Relaxed structures: SrRuFeGe2

The amount of Ga in SrRuFeGe2 was varied, by putting it in place of one Ge atom in cells of 25 and 10 atoms. In each cell the atoms and the lattice relaxed.

SrRuFeGe2 (I-4m2), spin-polarized, relaxed in HSE06 (doubtful):
{"group": "I-4m2", "cell": {"a": 4.055, "c": 11.371}, "sites": [["Fe", "2d", 0, 0.5, 0.75], ["Ge", "4e", 0, 0, 0.3753], ["Ru", "2c", 0, 0.5, 0.25], ["Sr", "2a", 0, 0, 0]]}

Ga substituting for Ge in SrRuFeGe2 (I-4m2), 10% Ga, spin-polarized, relaxed in PBEsol:
25
Lattice="2.0387 6.1131 -5.433 6.1157 -2.0376 5.433 -2.0387 -6.1131 -5.433" pbc="T T T"
Ru 0 -2.038 -8.151
Fe 2.038 -0.001 -8.157
Ge 0.004 0.001 -6.86
Sr 2.031 -2.047 -5.429
Sr 2.027 2.047 -5.435
Ge -0.008 -4.07 -4.001
Ge 4.077 -4.067 -4.007
Ge 0.008 -0.005 -4.001
Ge 4.077 0 -4.031
Ge 4.077 4.067 -4.007
Ru 2.037 -4.087 -2.728
Fe 0 -2.038 -2.719
Fe 4.083 -2.031 -2.716
Ru 2.047 -0.004 -2.714
Ru 6.107 0.004 -2.714
Fe 4.071 2.032 -2.716
Ga 2.038 -6.113 -1.356
Ge 2.039 -2.052 -1.439
Ge 2.034 2.037 -1.427
Ge 6.115 2.053 -1.439
Sr 4.084 -4.066 0.004
Sr 0.012 -0.009 -0.002
Sr 4.077 0 0.003
Ru 4.079 -2.026 2.705
Fe 6.116 0.001 2.709

Ga substituting for Ge in SrRuFeGe2 (I-4m2), 10% Ga, spin-polarized, relaxed in HSE06 (doubtful):
25
Lattice="2.0268 6.0831 -5.7139 6.0804 -2.0277 5.7139 -2.0268 -6.0831 -5.7139" pbc="T T T"
Ru 0 -2.028 -8.57
Fe 2.05 0.001 -8.575
Ge 0.013 0.004 -7.16
Sr 2.015 -2.041 -5.71
Sr 2.016 2.039 -5.706
Sr 2.037 6.072 -5.706
Ge -0.01 -4.055 -4.276
Ge 4.052 -4.049 -4.274
Ge 0.01 0 -4.276
Ge 4.054 0 -4.312
Ge 4.055 4.049 -4.274
Ru 2.023 -4.05 -2.868
Fe 0 -2.028 -2.862
Fe 4.06 -2.013 -2.861
Ru 2.038 -0.01 -2.854
Ru 6.07 0.01 -2.854
Fe 4.047 2.013 -2.861
Ga 2.027 -6.083 -1.38
Ge 2.027 -2.042 -1.437
Ge 2.014 2.024 -1.446
Ge 6.08 2.042 -1.437
Sr 4.066 -4.042 0.004
Sr 4.054 0 0
Ru 4.057 -2.033 2.846
Fe 6.058 -0.001 2.852

Ga substituting for Ge in SrRuFeGe2 (I-4m2), 25% Ga, spin-polarized, relaxed in PBEsol:
10
Lattice="4.0623 4.0725 0 4.0544 -4.0646 0 -2.0311 -2.0363 -5.4876" pbc="T T T"
Sr 2.027 -2.032 -5.468
Ge 4.058 0.004 -4.12
Ge 0 0 -3.998
Fe 4.075 -1.998 -2.757
Ru 2.067 0.021 -2.751
Ru 6.05 -0.013 -2.751
Fe 4.042 2.006 -2.757
Ga 2.027 -2.032 -1.407
Ge 2.031 2.036 -1.418
Sr 0 0 -0.009

Ga substituting for Ge in SrRuFeGe2 (I-4m2), 25% Ga, spin-polarized, relaxed in HSE06 (doubtful):
10
Lattice="4.0582 4.0645 0 4.0552 -4.0615 0 -2.0291 -2.0323 -5.7367" pbc="T T T"
Sr 2.028 -2.031 -5.727
Sr 2.029 2.032 -5.727
Ge 0 0 -4.263
Ge 4.057 0.001 -4.317
Fe 0.024 -2.051 -2.874
Fe 4.031 -2.01 -2.874
Ru 2.042 0.003 -2.881
Ru 6.071 0 -2.881
Ge 2.029 2.032 -1.477
Ga 2.028 -2.031 -1.402
